Tetragonal VMnAl2 from first principles

The starting structure is a calculated one from the Alexandria database (agm001153417).

VASP relaxed the cell in PBEsol, with PBE PAW potentials (Al, V_sv, Mn_pv), a 500 eV cutoff, Gaussian smearing of 0.1 eV. That geometry also served for the hybrid HSE06 (our DFT code). A copy was also relaxed with the machine-learned potential SevenNet-0.

Computing times, on virtual CPUs of a shared AMD EPYC server
Method | k-points | One run
PBEsol (VASP) | 14×14×5 | not given
r2SCAN (our DFT code) | 14×14×5 | 32 s on 1 CPU
OFR2 (VASP) | 14×14×5 | not given
HSE06 (our DFT code) | 11×11×4 | 71 s on 4 CPUs
HISS (our DFT code) | 11×11×4 | 71 s on 4 CPUs
SevenNet-0 | n/a | under 1 s on 1 CPU
PBEsol+DMFT (w2dynamics) | 22×22×8 | not given
One run is the wall time to compute the 4-atom cell from scratch, at fixed geometry with those k-points, plus any analysis of its bands, orbitals and charges, which differs between methods. DMFT's k-points and times are for primitive cells, which can have fewer atoms, and one run covers its bands and all the iterations of its loop.

The formation energy's elemental references include antiferromagnetic fcc Mn. The anisotropy is the energy with the spins across an axis, as a mean over such directions, less that with them along it. Here that axis is the crystal's main axis of symmetry. It is the spin-orbit part alone, with no dipolar or shape energy, for a perfectly ordered crystal at 0 K, from the magnetic force theorem on a finer k-mesh than the one listed (in the first method, 24×24×9). In tests on 17 metals, PBEsol gave the measured sign for 16, but came within a factor of two for only 10. HSE06 tends to make a metal's bands too wide and its moments too large, so a GGA is often nearer to measurement. The spins were started parallel, and another order may lie lower.

Property | Method and value
Formation energy (eV/atom) | PBEsol gives −0.214, SevenNet-0 gives −0.230
Spin moment per atom (μB) | PBEsol gives 0.56, HSE06 gives 0.92
Volume per atom (Å³) | PBEsol gives 13.36, SevenNet-0 gives 13.92
Magnetocrystalline anisotropy (positive for an easy axis), in meV/atom | PBEsol gives 0.066
Magnetocrystalline anisotropy per volume (positive for an easy axis), in MJ/m³ | PBEsol gives 0.79

It has no band gap in PBEsol, and the states at the Fermi level are mainly V d and Mn d. It has none in HSE06 or HISS either. Dynamical mean-field theory (PBEsol+DMFT in w2dynamics; U = 6 eV and J = 0.76 eV on Mn d; U = 4.9 eV and J = 0.64 eV on V d) describes the paramagnet at 600 K. Such results depend on U and J. The paramagnet is a bad metal, in which d electrons of Mn scatter too strongly to form quasiparticles, so it has no mass enhancement. It has unscreened d moments of up to 2.3 μB.

At 0 K, PBEsol finds no imaginary vibration at the zone centre.

Tetragonal, P4/mmm (No. 123), with a = 2.691 Å, c = 7.378 Å
Al 2h (1/2, 1/2, 0.264)
V 1a (0, 0, 0)
Mn 1b (0, 0, 1/2)